Relaxed structures: HfC

Films of HfC with (110) faces were cut to different thicknesses. Each has the bulk's composition, and bare surfaces. The in-plane lattice was held at the bulk's, and all atoms relaxed.

The (110) surface of HfC (F-43m), 3.6 Å film, relaxed in PBE (VASP):
4
Lattice="3.5642 0 0 0 5.0406 0 0 0 14.7873" pbc="T T F"
Hf 0 1.317 6.598
C 1.782 2.464 6.649
C 0 4.984 8.138
Hf 1.782 3.837 8.189

The (110) surface of HfC (F-43m), 5.4 Å film, relaxed in PBE (VASP):
6
Lattice="3.5642 0 0 0 5.0406 0 0 0 16.5745" pbc="T T F"
Hf 0 1.323 6.596
C 1.782 2.455 6.575
C 0 0.045 8.287
Hf 1.782 3.741 8.287
Hf 0 1.323 9.979
C 1.782 2.455 9.999

The (110) surface of HfC (F-43m), 7.1 Å film, relaxed in PBE (VASP):
8
Lattice="3.5642 0 0 0 5.0406 0 0 0 18.3618" pbc="T T F"
Hf 0 1.294 6.576
C 1.782 2.432 6.642
C 0 0.04 8.257
Hf 1.782 3.794 8.278
Hf 0 1.274 10.084
C 1.782 2.56 10.104
C 0 4.953 11.72
Hf 1.782 3.815 11.786

The (110) surface of HfC (F-43m), 8.9 Å film, relaxed in PBE (VASP):
10
Lattice="3.5642 0 0 0 5.0406 0 0 0 20.149" pbc="T T F"
Hf 0 1.277 6.578
C 1.782 2.41 6.642
C 0 0.044 8.281
Hf 1.782 3.792 8.274
Hf 0 1.301 10.075
C 1.782 2.557 10.075
C 0 0.044 11.868
Hf 1.782 3.792 11.875
C 1.782 2.41 13.507
Hf 0 1.277 13.571
